Relaxed structures: Nb4AsP3

The amount of Si in Nb4AsP3 was varied, by putting it in place of one P atom (site 1 of 2) in cells of 32 and 16 atoms. In each cell the atoms and the lattice relaxed.

Si substituting for P (site 1 of 2) in Nb4AsP3 (C2), 8.33% Si, relaxed in r2SCAN (VASP):
32
Lattice="-5.0898 1.6791 5.754 -5.0898 1.6791 -5.754 -6.7864 -6.7163 0" pbc="T T T"
As -8.482 -1.661 -4.796
As -5.093 1.68 -4.785
Nb -10.144 -5.033 -2.854
Nb -10.21 -1.673 -2.859
Nb -6.752 -1.672 -2.86
Nb -6.802 1.678 -2.831
P -11.866 -3.358 -1.929
P -8.48 -3.338 -1.935
P -8.481 -0.003 -1.933
P -5.076 0.006 -1.909
Nb -11.904 -5.019 -0.031
Nb -8.458 -5.019 -0.034
Nb -11.876 -1.679 -0.024
Nb -8.485 -1.68 -0.023
Nb -5.115 -1.697 -0.034
Nb -11.849 1.661 -0.031
Nb -8.483 1.679 -0.024
P -13.578 -3.35 0.943
P -6.786 -3.358 0.943
P -10.174 -0.008 0.943
Si -3.393 0 0.942
As -10.181 -3.376 0.958
As -6.783 -0.001 0.969
Nb -11.911 -3.365 2.895
Nb -8.453 -3.364 2.895
Nb -8.518 -0.005 2.9
Nb -5.074 0.001 2.923
P -10.182 -5.035 3.821
P -10.183 -1.699 3.819
P -6.797 -1.679 3.825
P -6.801 1.673 3.845
Nb -10.177 -3.357 5.731

Si substituting for P (site 1 of 2) in Nb4AsP3 (C2), 8.33% Si, relaxed in PBEsol (VASP):
32
Lattice="-5.0659 1.6678 5.679 -5.0659 1.6678 -5.679 -6.7547 -6.6715 0" pbc="T T T"
As -8.442 -1.649 -4.736
As -5.069 1.669 -4.724
Nb -10.096 -4.999 -2.813
Nb -10.163 -1.662 -2.818
Nb -6.718 -1.661 -2.819
Nb -6.769 1.667 -2.788
P -11.81 -3.337 -1.908
P -8.44 -3.314 -1.915
P -8.44 -0.004 -1.913
P -5.051 0.009 -1.887
Nb -11.851 -4.983 -0.027
Nb -8.416 -4.983 -0.032
Nb -11.821 -1.668 -0.019
Nb -8.445 -1.67 -0.019
Nb -5.094 -1.688 -0.032
Nb -11.79 1.647 -0.027
Nb -8.443 1.668 -0.019
As -10.134 -3.355 0.943
P -13.516 -3.327 0.927
P -6.755 -3.336 0.927
P -10.125 -0.009 0.927
Si -3.377 0 0.925
As -6.751 -0.002 0.955
Nb -11.857 -3.343 2.86
Nb -8.412 -3.342 2.861
Nb -8.479 -0.005 2.866
Nb -5.052 0.001 2.891
P -10.135 -5 3.766
P -10.135 -1.69 3.764
P -6.765 -1.667 3.771
P -6.769 1.659 3.792
Nb -10.13 -3.334 5.66

Si substituting for P (site 1 of 2) in Nb4AsP3 (C2), 16.7% Si, relaxed in r2SCAN (VASP):
16
Lattice="1.705 1.6781 5.7523 0.0001 6.7108 0.0005 -6.8183 -0.0001 -0.0005" pbc="T T T"
P 0.003 3.354 0.947
Si -3.411 6.711 0.943
As -3.411 3.354 0.953
As 0.003 6.711 0.97
Nb -5.145 3.351 2.891
Nb -1.673 3.356 2.892
Nb -5.097 6.715 2.915
Nb -1.721 6.711 2.915
P -3.406 1.682 3.829
P -0.003 1.677 3.847
P -3.407 5.03 3.805
P -0.002 5.035 3.823
Nb -3.431 3.373 5.718
Nb 0.023 3.373 5.726
Nb -3.431 6.694 5.719
Nb 0.024 6.694 5.729

Si substituting for P (site 1 of 2) in Nb4AsP3 (C2), 16.7% Si, relaxed in PBEsol (VASP):
16
Lattice="1.6979 1.6668 5.6765 0 6.6649 0.0006 -6.7899 -0.0001 -0.0004" pbc="T T T"
As -3.397 3.331 0.938
P 0.003 3.331 0.933
Si -3.397 6.666 0.925
As 0.003 6.666 0.956
Nb -5.125 3.328 2.857
Nb -1.665 3.333 2.859
Nb -5.078 6.67 2.882
Nb -1.712 6.666 2.883
P -3.394 4.994 3.747
P -3.392 1.671 3.774
P -0.003 1.664 3.793
P -0.001 5.003 3.767
Nb -3.42 3.353 5.646
Nb -3.42 6.645 5.647
Nb 0.026 3.353 5.654
Nb 0.027 6.645 5.658
